Relaxed structures: GaS

In a sheet of GaS, a fraction x of the S atoms was replaced by Te. Every composition used one cell of 12 atoms with 6 of these sites, and the atoms and the in-plane lattice relaxed.

A sheet of Ga6TeS5, relaxed in PBE (GPAW):
12
Lattice="5.5785 -3.2208 0 0 6.4415 0 0 0 17.7323" pbc="T T F"
Te 1.86 -1.074 6.208
S 0 2.147 6.595
S 3.719 2.147 6.595
Ga 5.514 -3.183 7.662
Ga 3.784 0.037 7.662
Ga 1.86 3.146 7.662
Ga 5.569 -3.215 10.139
Ga 3.728 0.005 10.139
Ga 1.86 3.21 10.139
S 1.86 -1.074 11.176
S 0 2.147 11.209
S 3.719 2.147 11.209

A sheet of Ga3Te2S, relaxed in PBE (GPAW):
12
Lattice="5.9375 -3.428 0 0 6.8561 0 0 0 17.9952" pbc="T T F"
Te 3.958 2.285 6.38
Te 1.979 -1.143 6.482
S 0 2.285 6.771
Ga 5.902 -3.317 7.762
Ga 4.072 -0.024 7.762
Ga 1.901 3.342 7.762
Ga 3.994 0.111 10.234
Ga 2.057 3.342 10.234
Ga 5.824 3.404 10.234
S 3.958 2.285 11.224
Te 1.979 -1.143 11.513
Te 0 2.285 11.615

A sheet of Ga6Te5S, relaxed in PBE (GPAW):
12
Lattice="6.0675 -3.503 0 0 7.0061 0 0 0 18.0828" pbc="T T F"
Te 0 2.335 6.451
Te 2.022 -1.168 6.564
Te 4.045 2.335 6.564
Ga 0 0.044 7.838
Ga 4.083 -0.022 7.838
Ga 1.984 3.481 7.838
Ga 4.163 -0.068 10.312
Ga 0 0.137 10.312
Ga 1.904 3.435 10.312
S 0 2.335 11.301
Te 2.022 -1.168 11.585
Te 4.045 2.335 11.585
